Trigonal Ni3CoAl6 from first principles

This crystal was derived from Ru3CoAl6 (P3m1; itself made from CoCu3Al6 by substitution) by replacing Ru by Ni.

Method
Structure relaxed by PBEsol in the program Quantum ESPRESSO. Relaxed separately: the machine-learned potential PET-OMat-S.

Computing times, on virtual CPUs of a shared server
Method | k-points | One run
PBEsol (Quantum ESPRESSO) | 9×9×3 | 2.5 min on 6 CPUs
r2SCAN (VASP) | 9×9×3 | not given
PET-OMat-S | n/a | under 1 s on 1 CPU
One run is the wall time to compute the 10-atom cell from scratch, at fixed geometry with those k-points, plus any analysis of its bands, orbitals and charges, which differs between methods.

The density of states is a broadened average over interpolated bands, and can be 20% or more from the value at the Fermi level itself. The properties listed below are for a state with no moment on Co or Ni.

Structure
data_Ni3CoAl6
_symmetry_space_group_name_H-M 'P3m1'
_symmetry_Int_Tables_number 156
_cell_length_a 3.988
_cell_length_b 3.988
_cell_length_c 9.751
_cell_angle_alpha 90
_cell_angle_beta 90
_cell_angle_gamma 120
loop_
_atom_site_label
_atom_site_fract_x
_atom_site_fract_y
_atom_site_fract_z
Al1 0.3333 0.6667 0.8202
Al2 0.3333 0.6667 0.3252
Al3 0 0 0.6747
Al4 0 0 0.1763
Al5 0.6667 0.3333 0.9989
Al6 0.6667 0.3333 0.5073
Co1 0.3333 0.6667 0.5722
Ni1 0.3333 0.6667 0.0719
Ni2 0 0 0.9281
Ni3 0 0 0.4252

Properties
Method | Formation energy (eV/atom) | Volume per atom (Å³) | Bulk modulus (GPa) | Density of states at E_F (states/eV per atom)
PBEsol | −0.566 | 13.43 | n/a | 0.38
PET-OMat-S | −0.575 | 13.77 | 134 | n/a

It has no band gap in PBEsol.

Stability
At 0 K, PET-OMat-S finds no imaginary vibration in a supercell of 40 atoms.